Relaxed structures: Ni2AgSn

The outermost plane of Sn on both faces of a (100) film of Ni2AgSn was replaced by Ge, Sb or Bi. The film has 16 atoms in its cell. They relaxed, at the in-plane lattice that an earlier step gave it.

A (100) film of Ni2AgSn, about 9 Å thick ({0001} on the underlying hexagonal axes), relaxed in PBEsol:
16
Lattice="5.5276 0 0 -2.6362 4.7111 0 0 0 19.5772" pbc="T T F"
Ag 4.255 0.845 6.216
Sn 0.182 3.214 6.379
Ni 1.511 0.758 6.649
Ni 2.938 3.242 6.754
Ag -0.024 1.452 8.619
Sn 2.727 1.596 8.738
Ni -1.301 3.92 8.731
Ni 1.438 3.906 8.667
Sn 0.105 3.222 10.839
Ni 2.867 3.16 10.846
Ni 1.446 0.818 10.91
Ag 4.302 0.78 10.959
Ni -1.409 3.903 12.824
Ni 1.455 3.819 12.928
Sn 2.693 1.526 13.198
Ag -0.054 1.527 13.361

A (100) film of Ni2AgSn, about 9 Å thick ({0001} on the underlying hexagonal axes), with Ge for the outermost Sn, relaxed in PBEsol:
16
Lattice="5.5276 0 0 -2.6362 4.7111 0 0 0 20.145" pbc="T T F"
Ag 4.301 0.718 6.525
Ge -0.092 3.35 6.917
Ni 1.571 0.811 6.951
Ni 3.039 3.128 7.046
Ni 1.396 3.867 8.789
Ag -0.049 1.442 8.881
Ni -1.303 3.951 9.044
Sn 2.704 1.579 9.083
Sn 0.132 3.232 11.062
Ni 2.842 3.177 11.1
Ag 4.324 0.796 11.264
Ni 1.501 0.833 11.356
Ni -1.364 3.758 13.099
Ge 2.721 1.831 13.228
Ni 1.378 3.796 13.194
Ag 0.03 1.421 13.62

A (100) film of Ni2AgSn, about 9 Å thick ({0001} on the underlying hexagonal axes), with Sb for the outermost Sn, relaxed in PBEsol:
16
Lattice="5.5276 0 0 -2.6362 4.7111 0 0 0 20.145" pbc="T T F"
Ag 4.284 0.947 6.438
Sb 0.19 3.315 6.726
Ni 1.544 0.851 6.889
Ni 2.922 3.307 7.056
Ag 0.005 1.349 8.895
Sn 2.775 1.574 8.999
Ni 1.425 3.835 8.986
Ni -1.226 3.865 9.01
Ni 2.875 3.067 11.135
Sn 0.098 3.169 11.146
Ni 1.514 0.792 11.159
Ag 4.375 0.701 11.25
Ni -1.456 3.951 13.089
Ni 1.358 3.84 13.256
Sb 2.603 1.572 13.419
Ag -0.156 1.555 13.706

A (100) film of Ni2AgSn, about 9 Å thick ({0001} on the underlying hexagonal axes), with Bi for the outermost Sn, relaxed in PBEsol:
16
Lattice="5.5276 0 0 -2.6362 4.7111 0 0 0 20.145" pbc="T T F"
Bi 0.412 3.058 6.285
Ag 4.309 0.799 6.548
Ni 1.613 0.586 7.017
Ni 3.109 3.215 7.085
Ni 1.341 4.008 8.844
Ag -0.098 1.629 8.876
Sn 2.642 1.679 9.055
Ni -1.408 4.069 9.113
Ni 2.796 3.328 11.032
Sn 0.078 3.337 11.09
Ag 4.191 0.936 11.269
Ni 1.41 0.953 11.301
Ni 1.548 3.643 13.128
Ni -1.475 3.743 13.06
Ag -0.043 1.456 13.597
Bi 2.705 1.248 13.86
